Crystal record: Y6Co2Sn (Immm)

The starting structure is Materials Project mp-1207811.

Method
VASP relaxed the atoms and the lattice in PBE, with PBE PAW potentials (Co, Y_sv, Sn_d), a 520 eV cutoff, Gaussian smearing of 0.1 eV and 4×4×4 k-points along the computed cell's own vectors. The spins are collinear and spin–orbit coupling is left out, so no moment has an orbital part. An atom's moment is the part within a sphere round it, so the atoms' moments needn't add up to the cell's.

Computing times, on virtual CPUs of a shared Intel Xeon server
Method | k-points | Work | Runs | Total CPU time
PBE (VASP) | 4×4×4 | 1 cell of 18 atoms, relaxed | 5 | 7.5 h
A total includes any relaxation, mostly from another method's geometry, and further runs for band edges, spin states, other properties or references, whose cells and meshes can differ.

The PBE formation energy is against the pure elements, each relaxed by the same method, and has no fitted corrections. In a test on known compounds, such values lay typically 0.05 eV per atom from measured enthalpies, and over 0.18 in one case of ten. It doesn't show whether the crystal is stable against other compounds.

Results
Net spin moment of the 18-atom cell: PBE gives 0.00 μB
Formation energy: PBE gives −0.346 eV/atom
Volume: PBE gives 25.32 Å³ per atom

In PBE the state given has no atom with a moment of 0.1 μB or more, and no gap or one of under 0.1 eV. Its spins started with sizes of 2.5 μB on Co. The crystal was first relaxed from a start with parallel spins, and two other patterns of signs were then tried at that geometry. Both ended with much the same moments as the first. An order that wasn't tried may lie lower. The relaxation kept the symmetry of the atoms and their starting spins. Any distortions of under 0.02 Å were then averaged out.

Structure
The crystal is orthorhombic (Immm). Its 18-atom cell in extended XYZ format, in Å:
18
Lattice="-4.7238 4.8473 4.9752 4.7238 -4.8473 4.9752 4.7238 4.8473 -4.9752" pbc="T T T"
Co 0 3.315 0
Co 0 6.38 0
Co 4.724 0 1.121
Co 0 4.847 3.854
Y 0 2.005 2.347
Y 4.724 2.843 2.628
Y 4.724 2.843 -2.628
Y 0 2.005 7.603
Y 2.685 1.773 0
Y 2.039 3.074 4.975
Y 6.763 1.773 0
Y -2.039 3.074 4.975
Y 2.96 0 3.234
Y 1.764 4.847 1.741
Y 1.764 4.847 -1.741
Y 2.96 0 6.716
Sn 0 0 4.975
Sn 0 0 0

Spin moments in μB, in the same order of atoms:
PBE: 0.00 0.00 0.00 0.00 0.00 0.00 0.00 0.00 0.00 0.00 0.00 0.00 0.00 0.00 0.00 0.00 0.00 0.00